Relaxed structures: Pt2Cu

Films of Pt2Cu with (001) faces were cut to different thicknesses. Each has the bulk's composition, and bare surfaces. Indices refer to the conventional cell of the ordered crystal (Pnma). On the cubic axes of the simpler crystal in which Cu and Pt aren't told apart, (001) is of the type {110}. The in-plane lattice was held at the bulk's, and all atoms relaxed.

Pt2Cu (Pnma), relaxed in r2SCAN:
{"group": "Pnma", "cell": {"a": 7.682, "b": 2.728, "c": 8.137}, "sites": [["Cu", "4c", 0.1247, 0.25, 0.0832], ["Pt", "4c", 0.1209, 0.25, 0.7598], ["Pt", "4c", 0.1294, 0.25, 0.4192]]}

Pt2Cu (Pnma), relaxed in PBEsol:
{"group": "Pnma", "cell": {"a": 7.63, "b": 2.714, "c": 8.102}, "sites": [["Cu", "4c", 0.1237, 0.25, 0.0828], ["Pt", "4c", 0.1215, 0.25, 0.7581], ["Pt", "4c", 0.1295, 0.25, 0.419]]}

The (001) surface of Pt2Cu (Pnma), 4.1 Å film, relaxed in r2SCAN:
6
Lattice="7.6819 0 0 0 2.7286 0 0 0 15.7441" pbc="T T F"
Cu 0.985 0.682 6.65
Pt 4.811 0.682 6.559
Pt 2.898 2.046 7.883
Pt 6.739 2.046 7.861
Cu 4.826 0.682 9.094
Pt 0.97 0.682 9.185

The (001) surface of Pt2Cu (Pnma), 4.1 Å film, relaxed in PBEsol:
6
Lattice="7.6301 0 0 0 2.7137 0 0 0 15.7441" pbc="T T F"
Pt 4.777 0.678 6.56
Cu 0.979 0.678 6.651
Pt 2.878 2.035 7.884
Pt 6.693 2.035 7.86
Cu 4.794 0.678 9.093
Pt 0.962 0.678 9.184

The (001) surface of Pt2Cu (Pnma), 8.1 Å film, relaxed in r2SCAN:
12
Lattice="7.6819 0 0 0 2.7286 0 0 0 19.7979" pbc="T T F"
Cu 1.081 0.682 6.657
Pt 4.852 0.682 6.667
Pt 6.852 2.046 7.686
Pt 2.914 2.046 7.869
Pt 1.016 0.682 9.28
Cu 4.783 0.682 9.264
Cu 2.899 2.046 10.534
Pt 6.666 2.046 10.518
Pt 4.768 0.682 11.929
Pt 0.83 0.682 12.112
Pt 2.83 2.046 13.131
Cu 6.601 2.046 13.141

The (001) surface of Pt2Cu (Pnma), 8.1 Å film, relaxed in PBEsol:
12
Lattice="7.6301 0 0 0 2.7137 0 0 0 19.7979" pbc="T T F"
Cu 1.049 0.678 6.673
Pt 4.812 0.678 6.662
Pt 6.781 2.035 7.73
Pt 2.891 2.035 7.871
Pt 1.01 0.678 9.278
Cu 4.746 0.678 9.261
Cu 2.884 2.035 10.536
Pt 6.62 2.035 10.52
Pt 4.739 0.678 11.927
Pt 0.849 0.678 12.068
Pt 2.818 2.035 13.136
Cu 6.581 2.035 13.125

The (001) surface of Pt2Cu (Pnma), 12.2 Å film, relaxed in r2SCAN:
18
Lattice="7.6819 0 0 0 2.7286 0 0 0 23.8517" pbc="T T F"
Cu 1.059 0.682 6.628
Pt 4.822 0.682 6.674
Pt 6.833 2.046 7.667
Pt 2.878 2.046 7.865
Pt 0.979 0.682 9.251
Cu 4.759 0.682 9.258
Pt 6.652 2.046 10.543
Cu 2.861 2.046 10.567
Pt 4.737 0.682 11.856
Pt 0.896 0.682 11.996
Pt 2.811 2.046 13.309
Cu 6.702 2.046 13.285
Cu 0.918 0.682 14.594
Pt 4.82 0.682 14.601
Pt 6.719 2.046 15.987
Pt 2.992 2.046 16.185
Pt 0.981 0.682 17.177
Cu 4.9 0.682 17.224

The (001) surface of Pt2Cu (Pnma), 12.2 Å film, relaxed in PBEsol:
18
Lattice="7.6301 0 0 0 2.7137 0 0 0 23.8517" pbc="T T F"
Cu 1.026 0.678 6.661
Pt 4.788 0.678 6.674
Pt 6.762 2.035 7.731
Pt 2.861 2.035 7.873
Pt 0.982 0.678 9.264
Cu 4.731 0.678 9.263
Cu 2.858 2.035 10.568
Pt 6.615 2.035 10.554
Pt 4.717 0.678 11.866
Pt 0.902 0.678 11.986
Pt 2.799 2.035 13.297
Cu 6.673 2.035 13.284
Cu 0.915 0.678 14.588
Pt 4.797 0.678 14.587
Pt 6.676 2.035 15.979
Pt 2.947 2.035 16.121
Pt 0.973 0.678 17.178
Cu 4.841 0.678 17.191

The (001) surface of Pt2Cu (Pnma), 16.2 Å film, relaxed in r2SCAN:
24
Lattice="7.6819 0 0 0 2.7286 0 0 0 27.9055" pbc="T T F"
Cu 1.072 0.682 6.623
Pt 4.841 0.682 6.663
Pt 6.848 2.046 7.661
Pt 2.895 2.046 7.853
Pt 0.997 0.682 9.246
Cu 4.787 0.682 9.248
Cu 2.885 2.046 10.55
Pt 6.678 2.046 10.544
Pt 4.753 0.682 11.841
Pt 0.935 0.682 11.988
Pt 2.838 2.046 13.302
Cu 6.733 2.046 13.276
Cu 0.949 0.682 14.63
Pt 4.844 0.682 14.603
Pt 6.747 2.046 15.918
Pt 2.929 2.046 16.065
Pt 1.004 0.682 17.362
Cu 4.797 0.682 17.356
Cu 2.895 2.046 18.658
Pt 6.684 2.046 18.66
Pt 4.787 0.682 20.053
Pt 0.834 0.682 20.245
Pt 2.841 2.046 21.242
Cu 6.609 2.046 21.282

The (001) surface of Pt2Cu (Pnma), 16.2 Å film, relaxed in PBEsol:
24
Lattice="7.6301 0 0 0 2.7137 0 0 0 27.9055" pbc="T T F"
Cu 1.04 0.678 6.664
Pt 4.804 0.678 6.676
Pt 6.776 2.035 7.731
Pt 2.875 2.035 7.872
Pt 0.997 0.678 9.267
Cu 4.752 0.678 9.266
Cu 2.876 2.035 10.563
Pt 6.635 2.035 10.562
Pt 4.729 0.678 11.864
Pt 0.933 0.678 11.987
Pt 2.82 2.035 13.301
Cu 6.693 2.035 13.282
Cu 0.937 0.678 14.623
Pt 4.81 0.678 14.604
Pt 6.698 2.035 15.919
Pt 2.901 2.035 16.042
Pt 0.995 0.678 17.343
Cu 4.754 0.678 17.342
Cu 2.878 2.035 18.64
Pt 6.633 2.035 18.638
Pt 4.755 0.678 20.033
Pt 0.854 0.678 20.175
Pt 2.826 2.035 21.23
Cu 6.59 2.035 21.241
